Hf2InN3 (Immm)

This crystal was modelled from HfN (Fm-3m) by replacing 33.3% of the Hf by In in an ordered pattern.

We optimised the atoms and lattice with plane-wave PBEsol in VASP, keeping the symmetry. For comparison we relaxed it with the machine-learned potential PET-OMat-S.

Computing times, on virtual CPUs of a shared server
Method | k-points | One run
PBEsol (VASP) | 12×12×12 | 4.2 min on 1 CPU
r2SCAN (VASP) | 12×12×12 | 3 min on 4 CPUs
PET-OMat-S | n/a | under 1 s on 1 CPU
One run is the wall time to compute the 6-atom cell from scratch, at fixed geometry with those k-points, plus any analysis of its bands, orbitals and charges, which differs between methods.

The plasma energy is the unscreened one, from the bands' slopes on the Fermi surface, which was sampled on a fine grid of its own, and not on the k-mesh. It is not the plasmon's energy, which is shifted by transitions between bands. Among metals that have been measured, Drude fits to optical data mostly come within 10% of such values for simple and noble metals. They are up to about 40% lower for transition metals and their compounds, and lower still for strongly correlated ones. The mean over directions is a root mean square. Spin-orbit coupling can matter with Hf: in tests on metals with 5d elements, it lowered the plasma energy by 5% typically and 17% at most. The product ρλ of resistivity and mean free path follows from the Fermi surface alone, which was sampled on a fine grid of its own, and not on the k-mesh. It assumes one mean free path λ for all electrons, and gives neither ρ nor λ by itself. The smaller it is, the less resistivity a thin film's or wire's surfaces add. As a guide to real films it is rough: among metals that have been measured, fits to resistivity against thickness match it for some, and are larger for most, at times tenfold. The mean over directions is a harmonic one. Spin-orbit coupling can matter with Hf: in tests on W and Pt, it raised ρλ by 10 to 25%.

The crystal is orthorhombic (Immm). Its primitive cell in extended XYZ format, in Å:
6
Lattice="0 2.258 2.258 4.5308 0 0 -2.2654 2.3516 -4.6096" pbc="T T T"
N 2.265 0 0
N 2.265 2.295 -2.295
N 0 2.314 -0.056
In 0 0 0
Hf 0 2.315 -2.315
Hf 2.265 2.294 -0.036

Method | Formation energy (eV/atom) | Volume per atom (Å³) | Drude plasma energy (mean over directions), in eV | Resistivity times mean free path, ρλ (mean over directions), in 10⁻¹⁶ Ω m²
PBEsol | −1.082 | 11.87 | 5.12 | 13.4
PET-OMat-S | −0.933 | 12.22 | n/a | n/a

It has no band gap in PBEsol, and the states at the Fermi level are mainly Hf d.

At 0 K, PET-OMat-S finds no imaginary vibration in a supercell of 24 atoms. Its PBEsol energy of mixing from HfN and InN in the Fm-3m structure is +195 meV/atom.